Relaxed structures: La2Zn2In3

In La2Zn2In3, one Zn atom in 8 was replaced by Al, Ga or Au. All runs used one cell of 28 atoms, in which the atoms and the lattice relaxed.

La2Zn2In3 (P21/m), relaxed in r2SCAN:
{"group": "P2_1/m", "cell": {"a": 4.735, "b": 7.437, "c": 10.47, "beta": 103.03}, "sites": [["In", "2e", 0.2223, 0.75, 0.4438], ["In", "4f", 0.435, 0.5638, 0.8708], ["La", "2e", 0.0476, 0.75, 0.0952], ["La", "2e", 0.1638, 0.25, 0.3281], ["Zn", "4f", 0.3146, 0.0704, 0.6297]]}

La2Zn2In3 (P21/m), relaxed in PBEsol:
{"group": "P2_1/m", "cell": {"a": 4.679, "b": 7.333, "c": 10.345, "beta": 103.04}, "sites": [["In", "2e", 0.2216, 0.75, 0.4424], ["In", "4f", 0.4345, 0.5622, 0.87], ["La", "2e", 0.0471, 0.75, 0.0941], ["La", "2e", 0.1637, 0.25, 0.3277], ["Zn", "4f", 0.313, 0.068, 0.6267]]}

Al substituting for Zn in La2Zn2In3 (P21/m), 1 in 8, relaxed in r2SCAN:
28
Lattice="-4.7471 -0.0114 7.4367 -4.7469 0.0141 -7.4366 -2.3706 -10.1942 0.0176" pbc="T T T"
La -7.121 -6.843 -5.559
In -4.759 -4.528 -5.555
La -4.743 -0.955 -5.592
Zn -7.12 -3.748 -4.26
In -4.757 -8.872 -4.178
In -7.117 -1.307 -3.259
Zn -4.735 -6.433 -3.153
In -7.118 -5.66 -1.862
La -4.74 -3.333 -1.881
La -7.114 -9.227 -1.838
Zn -9.489 -6.394 -0.495
Zn -4.748 -6.409 -0.492
In -7.118 -1.275 -0.496
In -2.374 -1.316 -0.479
In -9.497 -8.854 0.49
In -4.74 -8.876 0.487
Al -7.122 -3.76 0.532
Zn -2.371 -3.785 0.497
La -4.75 -0.966 1.848
La -7.116 -6.877 1.9
In -4.733 -4.539 1.879
In -4.734 -8.884 3.26
Zn -7.12 -3.812 3.257
In -7.12 -1.323 4.181
Zn -4.755 -6.443 4.283
La -7.121 -9.238 5.583
In -7.12 -5.678 5.6
La -4.753 -3.344 5.551

Al substituting for Zn in La2Zn2In3 (P21/m), 1 in 8, relaxed in PBEsol:
28
Lattice="-4.6944 -0.0103 7.3356 -4.6942 0.0128 -7.3355 -2.3445 -10.0699 0.016" pbc="T T T"
La -7.042 -6.763 -5.483
In -4.708 -4.457 -5.466
La -4.69 -0.931 -5.522
Zn -7.041 -3.741 -4.172
In -4.705 -8.761 -4.118
In -7.037 -1.303 -3.234
Zn -4.679 -6.329 -3.13
La -4.689 -3.291 -1.851
La -7.035 -9.129 -1.82
In -7.04 -5.612 -1.848
Zn -9.378 -6.276 -0.469
Zn -4.702 -6.296 -0.468
In -7.038 -1.259 -0.487
In -2.347 -1.308 -0.467
In -4.686 -8.757 0.462
In -9.394 -8.729 0.463
Zn -2.344 -3.763 0.485
Al -7.043 -3.729 0.518
La -4.697 -0.943 1.817
La -7.037 -6.796 1.869
In -4.678 -4.466 1.863
In -4.682 -8.768 3.22
Zn -7.04 -3.809 3.239
In -7.041 -1.323 4.105
Zn -4.707 -6.335 4.205
La -7.043 -9.141 5.499
In -7.041 -5.631 5.533
La -4.699 -3.299 5.48

Ga substituting for Zn in La2Zn2In3 (P21/m), 1 in 8, relaxed in r2SCAN:
28
Lattice="-4.7459 0.0117 7.4293 -4.7464 -0.0091 -7.4296 -2.3703 -10.1966 -0.0145" pbc="T T T"
La -7.12 -6.86 -5.618
In -4.758 -4.543 -5.575
La -4.745 -0.965 -5.567
In -4.753 -8.869 -4.185
Zn -7.119 -3.773 -4.233
Zn -4.717 -6.401 -3.222
In -7.12 -1.318 -3.246
La -7.112 -9.249 -1.854
In -7.117 -5.698 -1.893
La -4.746 -3.344 -1.844
Zn -4.735 -6.456 -0.561
Zn -9.499 -6.442 -0.564
In -7.117 -1.279 -0.482
In -2.37 -1.321 -0.469
In -9.495 -8.869 0.478
In -4.741 -8.892 0.473
Ga -7.121 -3.764 0.504
Zn -2.371 -3.771 0.515
La -7.114 -6.853 1.811
In -4.732 -4.53 1.852
La -4.747 -0.956 1.86
In -4.735 -8.86 3.244
Zn -7.119 -3.791 3.246
Zn -4.771 -6.391 4.207
In -7.117 -1.308 4.188
La -7.121 -9.222 5.562
In -7.119 -5.655 5.585
La -4.744 -3.334 5.582

Ga substituting for Zn in La2Zn2In3 (P21/m), 1 in 8, relaxed in PBEsol:
28
Lattice="-4.6918 0.0087 7.3298 -4.6928 -0.0062 -7.3304 -2.3435 -10.0709 -0.0105" pbc="T T T"
La -7.039 -6.776 -5.531
In -4.704 -4.464 -5.495
La -4.692 -0.932 -5.497
Zn -7.039 -3.758 -4.158
In -4.698 -8.754 -4.117
Zn -4.661 -6.297 -3.189
In -7.038 -1.311 -3.219
In -7.037 -5.652 -1.875
La -7.031 -9.156 -1.827
La -4.696 -3.3 -1.82
Zn -9.387 -6.319 -0.527
Zn -4.687 -6.338 -0.525
In -7.036 -1.267 -0.47
In -2.343 -1.313 -0.455
In -4.686 -8.771 0.457
In -9.389 -8.744 0.46
Zn -2.343 -3.755 0.491
Ga -7.04 -3.744 0.481
La -7.033 -6.772 1.793
In -4.678 -4.456 1.829
La -4.692 -0.93 1.832
In -4.683 -8.744 3.214
Zn -7.036 -3.786 3.223
Zn -4.72 -6.286 4.141
In -7.036 -1.308 4.115
La -7.04 -9.127 5.489
In -7.038 -5.609 5.519
La -4.688 -3.291 5.508

Au substituting for Zn in La2Zn2In3 (P21/m), 1 in 8, relaxed in r2SCAN:
28
Lattice="-4.7274 -0.0122 7.4519 -4.7277 0.0151 -7.4521 -2.3606 -10.238 0.0189" pbc="T T T"
La -4.698 -0.993 -5.578
La -7.093 -6.879 -5.546
In -4.74 -4.538 -5.547
Zn -7.09 -3.764 -4.262
In -4.723 -8.907 -4.177
In -7.092 -1.302 -3.273
Zn -4.721 -6.447 -3.176
In -2.356 -1.28 -3.203
In -7.092 -5.72 -1.874
La -4.735 -3.354 -1.871
La -7.08 -9.248 -1.841
Zn -4.718 -6.46 -0.503
Zn -9.465 -6.436 -0.487
In -7.089 -1.291 -0.505
In -2.359 -1.335 -0.442
Au -7.087 -3.88 0.419
In -9.445 -8.907 0.503
In -4.739 -8.924 0.511
Zn -2.361 -3.819 0.522
La -7.086 -6.863 1.912
In -4.709 -4.558 1.9
La -4.757 -1.008 1.868
Zn -7.087 -3.653 3.082
In -4.732 -8.928 3.276
Zn -4.734 -6.469 4.286
La -7.096 -9.26 5.627
In -7.091 -5.688 5.605
La -4.718 -3.366 5.584

Au substituting for Zn in La2Zn2In3 (P21/m), 1 in 8, relaxed in PBEsol:
28
Lattice="-4.6747 -0.0085 7.3447 -4.6749 0.0116 -7.3448 -2.3341 -10.1116 0.0138" pbc="T T T"
La -7.014 -6.804 -5.466
In -4.689 -4.472 -5.463
La -4.634 -0.97 -5.495
Zn -7.011 -3.757 -4.18
In -4.672 -8.793 -4.118
In -7.015 -1.301 -3.248
In -2.327 -1.275 -3.16
Zn -4.669 -6.349 -3.147
In -7.012 -5.666 -1.863
La -7.001 -9.152 -1.826
La -4.683 -3.306 -1.844
Zn -9.359 -6.307 -0.462
Zn -4.665 -6.335 -0.477
In -7.017 -1.279 -0.495
In -2.326 -1.328 -0.414
Au -7.008 -3.857 0.408
In -9.336 -8.777 0.468
In -4.69 -8.799 0.48
Zn -2.334 -3.807 0.495
La -4.715 -0.981 1.837
La -7.007 -6.783 1.886
In -4.654 -4.489 1.874
Zn -7.007 -3.654 3.082
In -4.679 -8.811 3.23
Zn -4.68 -6.365 4.206
La -7.019 -9.156 5.537
In -7.012 -5.619 5.498
La -4.664 -3.316 5.5
